Relaxed structures: MnPtCu2

In MnPtCu2, one Pt atom in 8 was replaced by Co or Zn. All runs used one cell of 32 atoms, in which the atoms and the lattice relaxed.

MnPtCu2 (P4/mmm), spin-polarized, relaxed in r2SCAN:
{"group": "P4/mmm", "cell": {"a": 3.762, "c": 3.749}, "sites": [["Cu", "2e", 0, 0.5, 0.5], ["Mn", "1a", 0, 0, 0], ["Pt", "1c", 0.5, 0.5, 0]]}

Co substituting for Pt in MnPtCu2 (P4/mmm), 1 in 8, spin-polarized, relaxed in r2SCAN:
{"group": "I4/mmm", "cell": {"a": 7.467, "c": 15.045}, "sites": [["Co", "2b", 0, 0, 0.5], ["Cu", "16n", 0, 0.2465, 0.3762], ["Cu", "16n", 0, 0.2505, 0.1244], ["Mn", "8f", 0.25, 0.25, 0.25], ["Mn", "8h", 0.244, 0.244, 0.5], ["Pt", "2a", 0, 0, 0], ["Pt", "4c", 0, 0.5, 0], ["Pt", "4d", 0, 0.5, 0.25], ["Pt", "4e", 0, 0, 0.2494]]}

Co substituting for Pt in MnPtCu2 (P4/mmm), 1 in 8, spin-polarized, relaxed in PBEsol:
{"group": "I4/mmm", "cell": {"a": 7.408, "c": 14.839}, "sites": [["Co", "2b", 0, 0, 0.5], ["Cu", "16n", 0, 0.2461, 0.3762], ["Cu", "16n", 0, 0.2505, 0.1243], ["Mn", "8f", 0.25, 0.25, 0.25], ["Mn", "8h", 0.243, 0.243, 0.5], ["Pt", "2a", 0, 0, 0], ["Pt", "4c", 0, 0.5, 0], ["Pt", "4d", 0, 0.5, 0.25], ["Pt", "4e", 0, 0, 0.2494]]}

Zn substituting for Pt in MnPtCu2 (P4/mmm), 1 in 8, spin-polarized, relaxed in r2SCAN:
{"group": "I4/mmm", "cell": {"a": 7.536, "c": 14.914}, "sites": [["Cu", "16n", 0, 0.2492, 0.3767], ["Cu", "16n", 0, 0.2499, 0.1255], ["Mn", "8f", 0.25, 0.25, 0.25], ["Mn", "8h", 0.248, 0.248, 0], ["Pt", "2a", 0, 0, 0], ["Pt", "4c", 0, 0.5, 0], ["Pt", "4d", 0, 0.5, 0.25], ["Pt", "4e", 0, 0, 0.2517], ["Zn", "2b", 0, 0, 0.5]]}

Zn substituting for Pt in MnPtCu2 (P4/mmm), 1 in 8, spin-polarized, relaxed in PBEsol:
{"group": "I4/mmm", "cell": {"a": 7.482, "c": 14.688}, "sites": [["Cu", "16n", 0, 0.2491, 0.3766], ["Cu", "16n", 0, 0.2501, 0.1254], ["Mn", "8f", 0.25, 0.25, 0.25], ["Mn", "8h", 0.2487, 0.2487, 0], ["Pt", "2a", 0, 0, 0], ["Pt", "4c", 0, 0.5, 0], ["Pt", "4d", 0, 0.5, 0.25], ["Pt", "4e", 0, 0, 0.2512], ["Zn", "2b", 0, 0, 0.5]]}
